Monoclinic Pb3Sn2CdS6 from first principles

This crystal was modelled from Pb3Sn2HgSe6 (C2/m) by replacing Se by S, then replacing Hg by Cd.

Method
Our DFT code relaxed the cell in PBEsol, with our DFT code's soft PAW datasets, plane waves to 420 eV, Gaussian smearing of 0.02 eV. A copy was also relaxed with the hybrid HSE06 (our DFT code) and the machine-learned potential PET-OMAD-S.

Computing times, on virtual CPUs of a shared AMD EPYC server
Method | k-points | One run
PBEsol (our DFT code) | 6×3×6 | 46 s on 1 CPU
r2SCAN (our DFT code) | 6×3×6 | 42 s on 1 CPU
MGGAC (VASP) | 6×3×6 | not given
PBEsol0 (our DFT code) | 4×2×4 | 85 s on 2 CPUs
HSE06 (our DFT code) | 4×2×4 | 79 s on 2 CPUs
PET-OMAD-S | n/a | under 1 s on 1 CPU
One run is the wall time to compute the 12-atom cell from scratch, at fixed geometry with those k-points, plus any analysis of its bands, orbitals and charges, which differs between methods. Semilocal runs correct the energies, forces and stresses of PBEsol0 (our DFT code) and HSE06 (our DFT code) for a coarse k-mesh, and a single run's time leaves them out.

Spin-orbit coupling is left out of the properties listed below, though the crystal holds Pb. The formation energy's elemental references include the S8 molecule. The HSE06 k-mesh is coarse, which can put its gap about 0.1 eV off.

Structure
data_Pb3Sn2CdS6
_symmetry_space_group_name_H-M 'C2/m'
_symmetry_Int_Tables_number 12
_cell_length_a 17.771
_cell_length_b 4.089
_cell_length_c 8.178
_cell_angle_alpha 90
_cell_angle_beta 103.93
_cell_angle_gamma 90
loop_
_atom_site_label
_atom_site_fract_x
_atom_site_fract_y
_atom_site_fract_z
S1 0.1553 0 0.5858
S2 0.1686 0 0.0811
S3 0.5007 0 0.2661
Sn1 0.3359 0 0.1692
Cd1 0 0 0.5
Pb1 0 0 0
Pb2 0.3343 0 0.6644

Properties
Band gap (eV): PBEsol gives 0.02, HSE06 gives 0.59
Formation energy (eV/atom): PBEsol gives −0.518, HSE06 gives −0.499, PET-OMAD-S gives −0.514
Volume per atom (Å³): PBEsol gives 24.03, HSE06 gives 25.04, PET-OMAD-S gives 23.96
Bulk modulus (GPa): PBEsol gives 60, PET-OMAD-S gives 56
Harmonic-mean electron mass (m_e): HSE06 gives 0.168

The PBEsol gap is so narrow that the bands may be crossed or inverted. The hybrid PBEsol0 in our DFT code disagrees on the band gap, giving 0.98 eV.

Stability
At 0 K, PBEsol finds no imaginary vibration at the zone centre.